Crystal record: V3S3Se2Te (P3m1)

V3S3Se2Te was modelled from Mo3S3Se2Te (P3m1; itself made from MoSe2 by substitution) by replacing Mo by Ti, then replacing Ti by V.

rev-vdW-DF2: plane-wave DFT (VASP), gave the structure
HSE06+D3(BJ): hybrid DFT (VASP), at the rev-vdW-DF2 geometry
r2SCAN+D3(BJ): meta-GGA DFT (GPAW), at the rev-vdW-DF2 geometry

Computing times, on virtual CPUs of a shared Intel Xeon server
Method | k-points | One run
rev-vdW-DF2 (VASP) | 10×10×2 | not given
r2SCAN+D3(BJ) (GPAW) | 10×10×2 | 4.8 min on 8 CPUs
HSE06+D3(BJ) (VASP) | 10×10×2 | not given
PBEsol+DMFT (w2dynamics) | 12×12×2 | not given
One run is the wall time to compute the 9-atom cell from scratch, at fixed geometry with those k-points, plus any analysis of its bands, orbitals and charges, which differs between methods. HSE06+D3(BJ) (VASP) takes its exact exchange from every second k-point along each axis. DMFT's k-points and times are for primitive cells, which can have fewer atoms, and one run covers its bands and all the iterations of its loop.

The formation energy's elemental references include the S8 molecule. HSE06+D3(BJ) tends to make a metal's bands too wide and its moments too large, so a GGA is often nearer to measurement. The density of states is a broadened average over interpolated bands, and can be 20% or more from the value at the Fermi level itself. The spins were started parallel, and another order may lie lower.

{"space_group": "P3m1 (No. 156)", "abc_angstrom": [3.284, 3.284, 18.53], "angles": [90, 90, 120], "sites": [["S", "1a", 0, 0, 0.418], ["S", "1a", 0, 0, 0.2618], ["S", "1b", 0.3333, 0.6667, 0.9136], ["Se", "1c", 0.6667, 0.3333, 0.7504], ["Se", "1c", 0.6667, 0.3333, 0.5772], ["V", "1a", 0, 0, 0.6637], ["V", "1c", 0.6667, 0.3333, 0.986], ["V", "1b", 0.3333, 0.6667, 0.3403], ["Te", "1b", 0.3333, 0.6667, 0.09]]}

Formation energy (eV/atom): rev-vdW-DF2 gives −0.792
Spin moment per atom (μB): rev-vdW-DF2 gives 0.25, HSE06+D3(BJ) gives 0.34, r2SCAN+D3(BJ) gives 0.33
Volume per atom (Å³): rev-vdW-DF2 gives 19.23
Density of states at E_F (states/eV per atom): rev-vdW-DF2 gives 0.60, HSE06+D3(BJ) gives 0.06, r2SCAN+D3(BJ) gives 0.23

It has no band gap in rev-vdW-DF2, and the states at the Fermi level are mainly V d. It has none in HSE06+D3(BJ) either. Dynamical mean-field theory (PBEsol+DMFT in w2dynamics; U = 4.9 eV and J = 0.64 eV on V d; a static U of 3 eV on S p and 3 eV on Se p and 2 eV on Te p) describes the paramagnet at 600 K. Such results depend on U and J, and some true Mott insulators stay metals. The paramagnet is a metal whose quasiparticles are damped, so its mass enhancement is rough. It has a mass enhancement of 1.6 and no large unscreened d moment.